Relaxed structures: AgPbOBr

In AgPbOBr, every O atom was replaced by S or Se. Each began in the structure of AgPbOBr, and the atoms and the lattice relaxed within its symmetry.

AgPbOBr (P4/nmm), unstable to distortion according to a learned potential, relaxed in r2SCAN+rVV10:
{"group": "P4/nmm", "origin": 2, "cell": {"a": 3.914, "c": 13.799}, "sites": [["Ag", "2c", 0.25, 0.25, 0.577], ["Br", "2c", 0.25, 0.25, 0.3751], ["O", "2a", 0.25, 0.75, 0], ["Pb", "2c", 0.25, 0.25, 0.0882]]}

AgPbOBr (P4/nmm), unstable to distortion according to a learned potential, relaxed in rVV10:
{"group": "P4/nmm", "origin": 2, "cell": {"a": 4.028, "c": 13.226}, "sites": [["Ag", "2c", 0.25, 0.25, 0.5989], ["Br", "2c", 0.25, 0.25, 0.379], ["O", "2a", 0.25, 0.75, 0], ["Pb", "2c", 0.25, 0.25, 0.0924]]}

AgPbSBr (P4/nmm), unstable to distortion according to a learned potential, relaxed in r2SCAN+rVV10:
{"group": "P4/nmm", "origin": 2, "cell": {"a": 4.559, "c": 13.382}, "sites": [["Ag", "2c", 0.25, 0.25, 0.5865], ["Br", "2c", 0.25, 0.25, 0.39], ["Pb", "2c", 0.25, 0.25, 0.1114], ["S", "2a", 0.25, 0.75, 0]]}

AgPbSBr (P4/nmm), unstable to distortion according to a learned potential, relaxed in rVV10:
{"group": "P4/nmm", "origin": 2, "cell": {"a": 4.609, "c": 13.122}, "sites": [["Ag", "2c", 0.25, 0.25, 0.5934], ["Br", "2c", 0.25, 0.25, 0.3884], ["Pb", "2c", 0.25, 0.25, 0.1178], ["S", "2a", 0.25, 0.75, 0]]}

AgPbSeBr (P4/nmm), unstable to distortion according to a learned potential, relaxed in rVV10:
{"group": "P4/nmm", "origin": 2, "cell": {"a": 4.796, "c": 13.064}, "sites": [["Ag", "2c", 0.25, 0.25, 0.5927], ["Br", "2c", 0.25, 0.25, 0.3897], ["Pb", "2c", 0.25, 0.25, 0.1263], ["Se", "2a", 0.25, 0.75, 0]]}
